Relaxed structures: LaYNb2O8

A uniaxial stress strained LaYNb2O8 along [010]. Positive strain is tensile. Indices refer to the conventional cell of the ordered crystal (C2). The atoms and the rest of the lattice relaxed, so that the only stress is the imposed one.

LaYNb2O8 (C2), -0.5% uniaxial strain along [010], relaxed in PBE:
{"group": "C2", "cell": {"a": 7.343, "b": 11.336, "c": 5.232, "beta": 132.34}, "sites": [["La", "2b", 0, 0.1279, 0.5], ["Nb", "2a", 0, 0.3886, 0], ["Nb", "2b", 0, 0.6106, 0.5], ["O", "4c", 0.1455, 0.7106, 0.3979], ["O", "4c", 0.1654, 0.2947, 0.9211], ["O", "4c", 0.2438, 0.463, 0.4385], ["O", "4c", 0.2486, 0.5318, 0.9284], ["Y", "2a", 0, 0.8728, 0]]}

LaYNb2O8 (C2), -1% uniaxial strain along [010], relaxed in PBE:
{"group": "C2", "cell": {"a": 7.338, "b": 11.279, "c": 5.232, "beta": 132.18}, "sites": [["La", "2b", 0, 0.128, 0.5], ["Nb", "2a", 0, 0.3892, 0], ["Nb", "2b", 0, 0.61, 0.5], ["O", "4c", 0.1451, 0.7109, 0.3977], ["O", "4c", 0.1653, 0.2943, 0.9218], ["O", "4c", 0.2428, 0.4634, 0.4392], ["O", "4c", 0.2481, 0.5315, 0.9295], ["Y", "2a", 0, 0.8726, 0]]}

LaYNb2O8 (C2), -1.5% uniaxial strain along [010], relaxed in PBE:
{"group": "C2", "cell": {"a": 7.334, "b": 11.222, "c": 5.232, "beta": 132.04}, "sites": [["La", "2b", 0, 0.1282, 0.5], ["Nb", "2a", 0, 0.3898, 0], ["Nb", "2b", 0, 0.6094, 0.5], ["O", "4c", 0.1448, 0.7112, 0.3976], ["O", "4c", 0.1653, 0.294, 0.9225], ["O", "4c", 0.2419, 0.4637, 0.4398], ["O", "4c", 0.2477, 0.5313, 0.9305], ["Y", "2a", 0, 0.8724, 0]]}

LaYNb2O8 (C2), -1.5% uniaxial strain along [010], other dimensions held, relaxed in PBE:
{"group": "C2", "cell": {"a": 7.349, "b": 11.222, "c": 5.232, "beta": 132.5}, "sites": [["La", "2b", 0, 0.1279, 0.5], ["Nb", "2a", 0, 0.3881, 0], ["Nb", "2b", 0, 0.6111, 0.5], ["O", "4c", 0.1466, 0.7118, 0.3995], ["O", "4c", 0.1667, 0.2935, 0.9237], ["O", "4c", 0.2428, 0.4636, 0.4389], ["O", "4c", 0.248, 0.5312, 0.9289], ["Y", "2a", 0, 0.8727, 0]]}
